Relaxed structures: K8Ta4Sb4O23N

A second N atom was put on O sites at different distances from the first, in N-doped K2TaSbO6. All runs used one cell of 40 atoms, in which the atoms and the lattice relaxed.

K8Ta4Sb4O23N (P4mm), spin-polarized, relaxed in PBEsol:
{"group": "P4mm", "cell": {"a": 7.965, "c": 7.972}, "sites": [["K", "4d", 0.2483, 0.2483, 0.7506], ["K", "4d", 0.2497, 0.2497, 0.2495], ["N", "1b", 0.5, 0.5, 0.7489], ["O", "1a", 0, 0, 0.2509], ["O", "1a", 0, 0, 0.7492], ["O", "1b", 0.5, 0.5, 0.2479], ["O", "2c", 0, 0.5, 0.2499], ["O", "2c", 0, 0.5, 0.7503], ["O", "4e", 0, 0.2493, 0.5001], ["O", "4e", 0, 0.2504, 0.0001], ["O", "4f", 0.2475, 0.5, 0.0012], ["O", "4f", 0.2501, 0.5, 0.4985], ["Sb", "1a", 0, 0, 0.0002], ["Sb", "1b", 0.5, 0.5, 0.0017], ["Sb", "2c", 0, 0.5, 0.5], ["Ta", "1a", 0, 0, 0.4997], ["Ta", "1b", 0.5, 0.5, 0.5004], ["Ta", "2c", 0, 0.5, 0.0002]]}

K4Ta2Sb2O11N (Amm2), close pair, spin-polarized, relaxed in PBEsol:
{"group": "Amm2", "cell": {"a": 7.979, "b": 11.265, "c": 11.32}, "sites": [["K", "4c", 0.2442, 0, 0.247], ["K", "4c", 0.25, 0, 0.7511], ["K", "8f", 0.248, 0.2483, 0.0007], ["N", "4e", 0.5, 0.1201, 0.3735], ["O", "4c", 0.2496, 0, 0.5028], ["O", "4c", 0.2501, 0, 0.9992], ["O", "4d", 0, 0.1251, 0.3753], ["O", "4d", 0, 0.1252, 0.1252], ["O", "4d", 0, 0.1255, 0.8746], ["O", "4d", 0, 0.1255, 0.6257], ["O", "4e", 0.5, 0.1245, 0.1222], ["O", "4e", 0.5, 0.1252, 0.8755], ["O", "4e", 0.5, 0.1262, 0.6272], ["O", "8f", 0.2477, 0.2497, 0.2496], ["Sb", "2a", 0, 0, 0.5008], ["Sb", "2a", 0, 0, 0.9996], ["Sb", "4e", 0.5, 0.2499, 0.2486], ["Ta", "2b", 0.5, 0, 0.502], ["Ta", "2b", 0.5, 0, 0.9995], ["Ta", "4d", 0, 0.25, 0.7504]]}

K4Ta2Sb2O11N (P4mm), middle pair, spin-polarized, relaxed in PBEsol:
{"group": "P4mm", "cell": {"a": 7.968, "c": 8.028}, "sites": [["K", "4d", 0.2468, 0.2468, 0.2507], ["K", "4d", 0.2473, 0.2473, 0.7511], ["N", "1b", 0.5, 0.5, 0.2437], ["N", "1b", 0.5, 0.5, 0.7497], ["O", "1a", 0, 0, 0.2513], ["O", "1a", 0, 0, 0.7491], ["O", "2c", 0, 0.5, 0.2491], ["O", "2c", 0, 0.5, 0.7503], ["O", "4e", 0, 0.249, 0.5002], ["O", "4e", 0, 0.2502, 0.9999], ["O", "4f", 0.2469, 0.5, 0.0048], ["O", "4f", 0.25, 0.5, 0.4913], ["Sb", "1a", 0, 0, 0.0003], ["Sb", "1b", 0.5, 0.5, 0.9903], ["Sb", "2c", 0, 0.5, 0.4997], ["Ta", "1a", 0, 0, 0.5008], ["Ta", "1b", 0.5, 0.5, 0.5202], ["Ta", "2c", 0, 0.5, 0.0024]]}

K4Ta2Sb2O11N (Pm), far pair, spin-polarized, relaxed in PBEsol:
{"group": "Pm", "cell": {"a": 7.988, "b": 7.973, "c": 7.992, "beta": 90.0}, "sites": [["K", "2c", 0.2466, 0.25, 0.7513], ["K", "2c", 0.2492, 0.2497, 0.2485], ["K", "2c", 0.7508, 0.2497, 0.2458], ["K", "2c", 0.7538, 0.2499, 0.7545], ["N", "1a", 0.7508, 0, 0.5004], ["N", "1b", 0.4997, 0.5, 0.7487], ["O", "1a", 0.0061, 0, 0.7505], ["O", "1a", 0.0065, 0, 0.2495], ["O", "1a", 0.2511, 0, 0.0002], ["O", "1a", 0.2525, 0, 0.5006], ["O", "1a", 0.4961, 0, 0.2487], ["O", "1a", 0.4962, 0, 0.7532], ["O", "1a", 0.7499, 0, 0.0004], ["O", "1b", 0.2471, 0.5, 0.004], ["O", "1b", 0.2479, 0.5, 0.4934], ["O", "1b", 0.4996, 0.5, 0.2481], ["O", "1b", 0.7505, 0.5, 0.4929], ["O", "1b", 0.7527, 0.5, 0.0038], ["O", "1b", 0.9994, 0.5, 0.7493], ["O", "1b", 0.9995, 0.5, 0.2493], ["O", "2c", 0.0003, 0.2507, 0.9998], ["O", "2c", 0.5002, 0.2488, 0.9989], ["O", "2c", 0.5007, 0.253, 0.5052], ["O", "2c", 0.9963, 0.2481, 0.4995], ["Sb", "1a", 0.0009, 0, 0.0001], ["Sb", "1a", 0.4982, 0, 0.5012], ["Sb", "1b", 0.4998, 0.5, 0.0019], ["Sb", "1b", 0.9991, 0.5, 0.499], ["Ta", "1a", 0.0003, 0, 0.4995], ["Ta", "1a", 0.4989, 0, 0.9993], ["Ta", "1b", 0.0004, 0.5, 0.0012], ["Ta", "1b", 0.5009, 0.5, 0.4979]]}
